Relaxed structures: V6MoMn

In V6MoMn, a fraction x of the Mo atoms was replaced by W. Every composition used one cell of 16 atoms with 2 of these sites, and the atoms and the lattice relaxed.

V6MoMn (P4/mmm), relaxed in r2SCAN:
{"group": "P4/mmm", "cell": {"a": 4.186, "c": 5.967}, "sites": [["Mn", "1c", 0.5, 0.5, 0], ["Mo", "1b", 0, 0, 0.5], ["V", "1a", 0, 0, 0], ["V", "1d", 0.5, 0.5, 0.5], ["V", "4i", 0, 0.5, 0.2409]]}

V6MoMn (P4/mmm), relaxed in PBEsol:
{"group": "P4/mmm", "cell": {"a": 4.159, "c": 5.915}, "sites": [["Mn", "1c", 0.5, 0.5, 0], ["Mo", "1b", 0, 0, 0.5], ["V", "1a", 0, 0, 0], ["V", "1d", 0.5, 0.5, 0.5], ["V", "4i", 0, 0.5, 0.2419]]}

V6MoMn (P4/mmm), relaxed in r2SCAN+rVV10:
{"group": "P4/mmm", "cell": {"a": 4.176, "c": 5.952}, "sites": [["Mn", "1c", 0.5, 0.5, 0], ["Mo", "1b", 0, 0, 0.5], ["V", "1a", 0, 0, 0], ["V", "1d", 0.5, 0.5, 0.5], ["V", "4i", 0, 0.5, 0.2409]]}

V6MoMn (P4/mmm), relaxed in HSE06:
{"group": "P4/mmm", "cell": {"a": 4.15, "c": 5.974}, "sites": [["Mn", "1c", 0.5, 0.5, 0], ["Mo", "1b", 0, 0, 0.5], ["V", "1a", 0, 0, 0], ["V", "1d", 0.5, 0.5, 0.5], ["V", "4i", 0, 0.5, 0.2384]]}

V12MoWMn2 (I4/mmm), relaxed in PBEsol:
{"group": "I4/mmm", "cell": {"a": 5.887, "c": 11.845}, "sites": [["Mn", "4d", 0, 0.5, 0.25], ["Mo", "2b", 0, 0, 0.5], ["V", "4c", 0, 0.5, 0], ["V", "4e", 0, 0, 0.2492], ["V", "16m", 0.2493, 0.2493, 0.3707], ["W", "2a", 0, 0, 0]]}

V12MoWMn2 (I4/mmm), relaxed in r2SCAN+rVV10:
{"group": "I4/mmm", "cell": {"a": 5.909, "c": 11.917}, "sites": [["Mn", "4d", 0, 0.5, 0.25], ["Mo", "2b", 0, 0, 0.5], ["V", "4c", 0, 0.5, 0], ["V", "4e", 0, 0, 0.2489], ["V", "16m", 0.2493, 0.2493, 0.3702], ["W", "2a", 0, 0, 0]]}

V12MoWMn2 (I4/mmm), relaxed in HSE06:
{"group": "I4/mmm", "cell": {"a": 5.865, "c": 12.018}, "sites": [["Mn", "4d", 0, 0.5, 0.25], ["Mo", "2b", 0, 0, 0.5], ["V", "4c", 0, 0.5, 0], ["V", "4e", 0, 0, 0.2488], ["V", "16m", 0.2491, 0.2491, 0.3686], ["W", "2a", 0, 0, 0]]}

V6WMn (P4/mmm), relaxed in r2SCAN:
{"group": "P4/mmm", "cell": {"a": 4.191, "c": 5.981}, "sites": [["Mn", "1c", 0.5, 0.5, 0], ["V", "1a", 0, 0, 0], ["V", "1d", 0.5, 0.5, 0.5], ["V", "4i", 0, 0.5, 0.24], ["W", "1b", 0, 0, 0.5]]}

V6WMn (P4/mmm), relaxed in PBEsol:
{"group": "P4/mmm", "cell": {"a": 4.166, "c": 5.931}, "sites": [["Mn", "1c", 0.5, 0.5, 0], ["V", "1a", 0, 0, 0], ["V", "1d", 0.5, 0.5, 0.5], ["V", "4i", 0, 0.5, 0.2408], ["W", "1b", 0, 0, 0.5]]}

V6WMn (P4/mmm), relaxed in r2SCAN+rVV10:
{"group": "P4/mmm", "cell": {"a": 4.181, "c": 5.966}, "sites": [["Mn", "1c", 0.5, 0.5, 0], ["V", "1a", 0, 0, 0], ["V", "1d", 0.5, 0.5, 0.5], ["V", "4i", 0, 0.5, 0.2399], ["W", "1b", 0, 0, 0.5]]}

V6WMn (P4/mmm), relaxed in HSE06:
{"group": "P4/mmm", "cell": {"a": 4.148, "c": 6.026}, "sites": [["Mn", "1c", 0.5, 0.5, 0], ["V", "1a", 0, 0, 0], ["V", "1d", 0.5, 0.5, 0.5], ["V", "4i", 0, 0.5, 0.2363], ["W", "1b", 0, 0, 0.5]]}
